Relaxed structures: Cu

The amount of Co in Cu was varied, by putting it in place of one Cu atom in cells of 27, 16 and 8 atoms. In each cell the atoms and the lattice relaxed.

Co substituting for Cu in Cu (Fm-3m), 3.7% Co, spin-polarized, relaxed in r2SCAN (VASP):
{"group": "Fm-3m", "cell": {"a": 10.748}, "sites": [["Co", "4a", 0, 0, 0], ["Cu", "24e", 0, 0, 0.3333], ["Cu", "32f", 0.1667, 0.1667, 0.3333], ["Cu", "48h", 0, 0.1667, 0.1667]]}

Co substituting for Cu in Cu (Fm-3m), 3.7% Co, spin-polarized, relaxed in PBEsol (GPAW):
{"group": "Fm-3m", "cell": {"a": 10.705}, "sites": [["Co", "4a", 0, 0, 0], ["Cu", "24e", 0, 0, 0.3333], ["Cu", "32f", 0.1667, 0.1667, 0.3333], ["Cu", "48h", 0, 0.1659, 0.1659]]}

Co substituting for Cu in Cu (Fm-3m), 6.25% Co, spin-polarized, relaxed in r2SCAN (VASP):
{"group": "Im-3m", "cell": {"a": 7.166}, "sites": [["Co", "2a", 0, 0, 0], ["Cu", "6b", 0, 0, 0.5], ["Cu", "24h", 0, 0.2499, 0.2499]]}

Co substituting for Cu in Cu (Fm-3m), 6.25% Co, spin-polarized, relaxed in PBEsol (GPAW):
{"group": "Im-3m", "cell": {"a": 7.131}, "sites": [["Co", "2a", 0, 0, 0], ["Cu", "6b", 0, 0, 0.5], ["Cu", "24h", 0, 0.2491, 0.2491]]}

Co substituting for Cu in Cu (Fm-3m), 12.5% Co, spin-polarized, relaxed in r2SCAN (VASP):
{"group": "Fm-3m", "cell": {"a": 7.174}, "sites": [["Co", "4a", 0, 0, 0], ["Cu", "4b", 0, 0, 0.5], ["Cu", "24d", 0, 0.25, 0.25]]}

Co substituting for Cu in Cu (Fm-3m), 12.5% Co, spin-polarized, relaxed in PBEsol (GPAW):
{"group": "Fm-3m", "cell": {"a": 7.117}, "sites": [["Co", "4a", 0, 0, 0], ["Cu", "4b", 0, 0, 0.5], ["Cu", "24d", 0, 0.25, 0.25]]}
